Relaxed structures: AgIn

Superlattices of AgIn and AgSn were built with (010) interfaces. Each has n planes of In and then n of Sn, and n was varied. Indices refer to the conventional cell of the ordered crystal (C2/m). On the hexagonal axes of the simpler crystal in which In and Ag aren't told apart, (010) is of the type {11-20}. Each stands free: its atoms and lattice relaxed, so the two kinds of layer share one in-plane lattice. The two pure crystals are given unstrained, in the same structure.

Ag2InSn (P2/m), 1 + 1 superlattice, unstable to distortion according to a learned potential, relaxed in PBE+D3(BJ) (VASP):
{"group": "P2/m", "cell": {"a": 4.923, "b": 3.242, "c": 5.659, "beta": 112.58}, "sites": [["Ag", "1e", 0.5, 0.5, 0], ["Ag", "1g", 0.5, 0, 0.5], ["In", "1f", 0, 0.5, 0.5], ["Sn", "1a", 0, 0, 0]]}

Ag2InSn (P2/m), 1 + 1 superlattice, unstable to distortion according to a learned potential, relaxed in r2SCAN (our DFT code):
{"group": "P2/m", "cell": {"a": 4.904, "b": 3.351, "c": 5.646, "beta": 112.94}, "sites": [["Ag", "1e", 0.5, 0.5, 0], ["Ag", "1g", 0.5, 0, 0.5], ["In", "1f", 0, 0.5, 0.5], ["Sn", "1a", 0, 0, 0]]}

Ag2InSn (P2/m), 3 + 3 superlattice, unstable to distortion according to a learned potential, relaxed in PBEsol (our DFT code):
{"group": "P2/m", "cell": {"a": 4.874, "b": 9.594, "c": 5.713, "beta": 112.49}, "sites": [["Ag", "1e", 0.5, 0.5, 0], ["Ag", "1g", 0.5, 0, 0.5], ["Ag", "2j", 0.5, 0.1614, 0], ["Ag", "2l", 0.5, 0.3269, 0.5], ["In", "1a", 0, 0, 0], ["In", "2k", 0, 0.164, 0.5], ["Sn", "1f", 0, 0.5, 0.5], ["Sn", "2i", 0, 0.3307, 0]]}

Ag2InSn (P2/c), 4 + 4 superlattice, unstable to distortion according to a learned potential, relaxed in PBEsol (our DFT code):
{"group": "P2/c", "cell": {"a": 4.86, "b": 13.021, "c": 5.633, "beta": 112.58}, "sites": [["Ag", "2f", 0.5, 0.062, 0.75], ["Ag", "2f", 0.5, 0.1819, 0.25], ["Ag", "2f", 0.5, 0.3044, 0.75], ["Ag", "2f", 0.5, 0.4381, 0.25], ["In", "2e", 0, 0.0609, 0.25], ["In", "2e", 0, 0.1837, 0.75], ["Sn", "2e", 0, 0.3096, 0.25], ["Sn", "2e", 0, 0.4344, 0.75]]}

AgSn (R-3m), unstable to distortion according to a learned potential, relaxed in PBEsol (our DFT code):
{"group": "R-3m", "cell": {"a": 3.326, "c": 13.215}, "sites": [["Ag", "3b", 0, 0, 0.5], ["Sn", "3a", 0, 0, 0]]}

AgSn (R-3m), unstable to distortion according to a learned potential, relaxed in PBE+D3(BJ) (VASP):
{"group": "R-3m", "cell": {"a": 3.323, "c": 13.372}, "sites": [["Ag", "3b", 0, 0, 0.5], ["Sn", "3a", 0, 0, 0]]}
